MgW5Se8 (F-43m)

MgW5Se8 was built from MgCr5Se8 (F-43m) by replacing Cr by W.

The geometry is from PBEsol (VASP, 500 eV cutoff) under symmetry constraints. Single-point runs followed with the hybrid HSE06 (our DFT code) and MVS (VASP). Values from the machine-learned potential PET-OMat-S follow a separate relaxation.

Computing times, on virtual CPUs of a shared AMD EPYC server
Method | k-points | One run
PBEsol (VASP) | 5×5×5 | not given
MVS (VASP) | 5×5×5 | not given
r2SCAN (VASP) | 5×5×5 | not given
HSE06 (our DFT code) | 5×5×5 | 60 s on 8 CPUs
PET-OMat-S | n/a | under 1 s on 1 CPU
One run is the wall time to compute the 14-atom cell from scratch, at fixed geometry with those k-points, plus any analysis of its bands, orbitals and charges, which differs between methods.

Spin-orbit coupling is left out of the properties listed below, though the crystal holds W. MVS is the meta-GGA “made very simple”, a forerunner of SCAN.

The crystal is cubic (F-43m). Its primitive cell in extended XYZ format, in Å:
14
Lattice="0 5.2956 5.2956 5.2956 0 5.2956 5.2956 5.2956 0" pbc="T T T"
Mg 0 0 0
W 7.943 7.943 7.943
W 6.398 4.193 6.398
W 6.398 6.398 4.193
W 4.193 4.193 4.193
W 4.193 6.398 6.398
Se 3.976 6.615 3.976
Se 3.976 3.976 6.615
Se 6.615 6.615 6.615
Se 6.615 3.976 3.976
Se 3.807 1.489 3.807
Se 3.807 3.807 1.489
Se 1.489 1.489 1.489
Se 1.489 3.807 3.807

Mg has 4 Se at 2.58 Å.

At 0 K, PET-OMat-S finds no imaginary vibration at the zone centre.

Band gap (eV): PBEsol gives 0.00, HSE06 gives 0.61, MVS gives 0.53
Formation energy (eV/atom): PBEsol gives −0.009, PET-OMat-S gives −0.018
Volume per atom (Å³): PBEsol gives 21.21, PET-OMat-S gives 21.81
Bulk modulus (GPa): PET-OMat-S gives 109
Harmonic-mean electron mass (m_e): HSE06 gives 0.481, MVS gives 0.542
Harmonic-mean hole mass (m_e): HSE06 gives 1.25

It has no band gap in PBEsol.